Ta2NbSe6H3 (Cm)

This crystal was built from TaSe2H (R3m) by replacing 33.3% of the Ta by Nb in an ordered pattern.

The geometry is from HSE06+D3 (VASP, 520 eV cutoff) under symmetry constraints. Single-point runs followed with G0W0@r2SCAN (VASP). Values from r2SCAN+D3(BJ) (our DFT code) follow a separate relaxation.

Computing times, on virtual CPUs of a shared AMD EPYC server
Method | k-points | One run
HSE06+D3 (VASP) | 2×2×2 | not given
r2SCAN+D3(BJ) (our DFT code) | 5×5×4 | 1.8 min on 1 CPU
mBEEF (VASP) | 5×5×4 | not given
r2SCAN+rVV10 (VASP) | 5×5×4 | not given
HISS (our DFT code) | 3×3×2 | 87 s on 1 CPU
G0W0@r2SCAN (VASP) | 3×3×2 | not given
evGW0@PBEsol (VASP) | 2×2×2 | not given
One run is the wall time to compute the 12-atom cell from scratch, at fixed geometry with those k-points, plus any analysis of its bands, orbitals and charges, which differs between methods. Semilocal runs correct the energies, forces and stresses of HSE06+D3 (VASP) for a coarse k-mesh, and a single run's time leaves them out.

The G0W0@r2SCAN k-mesh misses a band edge, which was reached by a step of 0.20 eV along the r2SCAN+D3(BJ) bands. HSE06+D3 (VASP): In tests on layered crystals, this functional mostly had a layer's own lattice within 1%, but put the layers 2 to 3% too far apart. The HSE06+D3 k-mesh is coarse, which can put its gap about 0.1 eV off.

Band gap (eV): HSE06+D3 gives 2.25, G0W0@r2SCAN gives 2.43, r2SCAN+D3(BJ) gives 1.74
Formation energy (eV/atom): r2SCAN+D3(BJ) gives −0.867
Volume per atom (Å³): HSE06+D3 gives 16.76, r2SCAN+D3(BJ) gives 16.82
Bulk modulus (GPa): HSE06+D3 gives 47, r2SCAN+D3(BJ) gives 54

In HSE06+D3 the gap is indirect; the conduction edge is mainly Nb d, Ta d and Se p. The self-consistent evGW0@PBEsol in the program VASP gives a band gap of 2.36 eV.

At 0 K, rVV10 in our DFT code finds no imaginary vibration at the zone centre.

data_Ta2NbSe6H3
_symmetry_space_group_name_H-M 'Cm'
_symmetry_Int_Tables_number 8
_cell_length_a 5.88
_cell_length_b 10.183
_cell_length_c 7
_cell_angle_alpha 90
_cell_angle_beta 106.28
_cell_angle_gamma 90
loop_
_atom_site_label
_atom_site_fract_x
_atom_site_fract_y
_atom_site_fract_z
H1 0.3338 0.334 0.9995
H2 0.3319 0 0.9995
Se1 0.0805 0.1668 0.7412
Se2 0.58 0 0.7412
Se3 0.7527 0 0.2588
Se4 0.2532 0.1668 0.2588
Nb1 0.0001 0 0.0002
Ta1 0.0001 0.3333 0.0002